ZrMo3C2N2 (C2/m)

The starting structure is that of MoN (P6_3/mmc), with 1/2 of the N replaced by C and 1/4 of the Mo replaced by Zr in one ordered arrangement.

The geometry is from r2SCAN (our DFT code, 500 eV cutoff) under symmetry constraints. Single-point runs followed with the hybrid HSE06 (our DFT code). Values from PBEsol (our DFT code) and the machine-learned potential PET-OMat-S follow a separate relaxation.

Computing times, on virtual CPUs of a shared AMD EPYC server
Method | k-points | One run
r2SCAN (our DFT code) | 14×9×14 | 2.7 min on 1 CPU
r2SCAN (VASP) | 14×9×14 | not given
PBEsol (our DFT code) | 14×9×14 | 1.8 min on 1 CPU
r2SCAN+SOC (our DFT code) | 14×9×14 | 1.7 min on 4 CPUs
OFR2 (VASP) | 14×9×14 | not given
mBEEF (VASP) | 14×9×14 | not given
HSE06 (our DFT code) | 13×9×13 | 44 s on 16 CPUs
PET-OMat-S | n/a | under 1 s on 1 CPU
One run is the wall time to compute the 8-atom cell from scratch, at fixed geometry with those k-points, plus any analysis of its bands, orbitals and charges, which differs between methods.

The formation energy's elemental references include diamond-cubic C. HSE06 tends to make a metal's bands too wide and its moments too large, so a GGA is often nearer to measurement. The density of states is a broadened average over interpolated bands, and can be 20% or more from the value at the Fermi level itself.

The crystal is monoclinic (C2/m). Its primitive cell in fractional coordinates:
a, b, c = 2.987, 5.123, 6.414 Å; α, β, γ = 113.48°, 103.46°, 90°
C 0.3721 0.7214 0.7442
C 0.6279 0.2786 0.2558
N 0.1305 0.7986 0.2609
N 0.8695 0.2014 0.7391
Zr 0.5 0.5 0
Mo 0 0 0
Mo 0.7517 0.7272 0.5034
Mo 0.2483 0.2728 0.4966

Property | r2SCAN | HSE06 | PBEsol | PET-OMat-S
Formation energy (eV/atom) | −0.484 | n/a | −0.508 | −0.424
Volume per atom (Å³) | 10.88 | n/a | 10.62 | 10.99
Bulk modulus (GPa) | n/a | n/a | 320 | 280
Density of states at E_F (states/eV per atom) | 0.23 | 0.14 | 0.32 | n/a
Shear modulus (GPa) | n/a | n/a | 193 | 154
Debye temperature from elasticity (K) | n/a | n/a | 720 | 648
Highest phonon at Γ (cm⁻¹) | n/a | n/a | 683 | 641

It has no band gap in r2SCAN, and the states at the Fermi level are mainly Mo d. It has none in HSE06 either.

At 0 K, PBEsol finds no imaginary vibration at the zone centre.